Trigonal Cd2Be3STe4 from first principles

Cd2Be3STe4 was modelled from Cd2Hg3STe4 (R3m; itself made from HgTe by substitution) by replacing Hg by Be.

We optimised the atoms and lattice with plane-wave r2SCAN in our DFT code, keeping the symmetry. We then ran the hybrid HSE06 (VASP) on the result. For comparison we relaxed it with PBEsol (our DFT code).

Computing times, on virtual CPUs of a shared AMD EPYC server
Method | k-points | One run
r2SCAN (our DFT code) | 7×7×7 | 2.2 min on 1 CPU
PBEsol (our DFT code) | 7×7×7 | 94 s on 1 CPU
r2SCAN+rVV10 (VASP) | 7×7×7 | not given
HSE06 (VASP) | 4×4×4 | not given
r2SCAN0 (VASP) | 4×4×4 | not given
One run is the wall time to compute the 10-atom cell from scratch, at fixed geometry with those k-points, plus any analysis of its bands, orbitals and charges, which differs between methods.

Spin-orbit coupling is left out of the properties listed below, though the crystal holds Te. The formation energy's elemental references include the S8 molecule.

The crystal is trigonal, R3m (No. 160, hexagonal axes), with a = 4.139 Å, c = 51.641 Å. Its sites are S 3a (0, 0, 0.8504); Cd 3a (0, 0, 0.8019), 3a (0, 0, 0.2011); Te 3a (0, 0, 0.0472), 3a (0, 0, 0.4426), 3a (0, 0, 0.2558), 3a (0, 0, 0.6514); Be 3a (0, 0, 0.9999), 3a (0, 0, 0.3955), 3a (0, 0, 0.6041). Be has 4 Te at 2.43 to 2.51 Å.

Property | Method and value
Band gap (eV) | r2SCAN gives 0.97, HSE06 gives 1.38, PBEsol gives 0.53
Formation energy (eV/atom) | r2SCAN gives −0.501, PBEsol gives −0.363
Volume per atom (Å³) | r2SCAN gives 25.53, PBEsol gives 24.79
Bulk modulus (GPa) | PBEsol gives 55
Harmonic-mean electron mass (m_e) | r2SCAN gives 0.233, PBEsol gives 0.187
Harmonic-mean hole mass (m_e) | r2SCAN gives 0.43, PBEsol gives 0.37

In r2SCAN the gap is direct; the valence edge is mainly Te p. r2SCAN0 typically makes a semiconductor's gap 0.7 eV too wide. The hybrid r2SCAN0 in the program VASP disagrees on the band gap, giving 2.27 eV.

At 0 K, r2SCAN finds no imaginary vibration at the zone centre.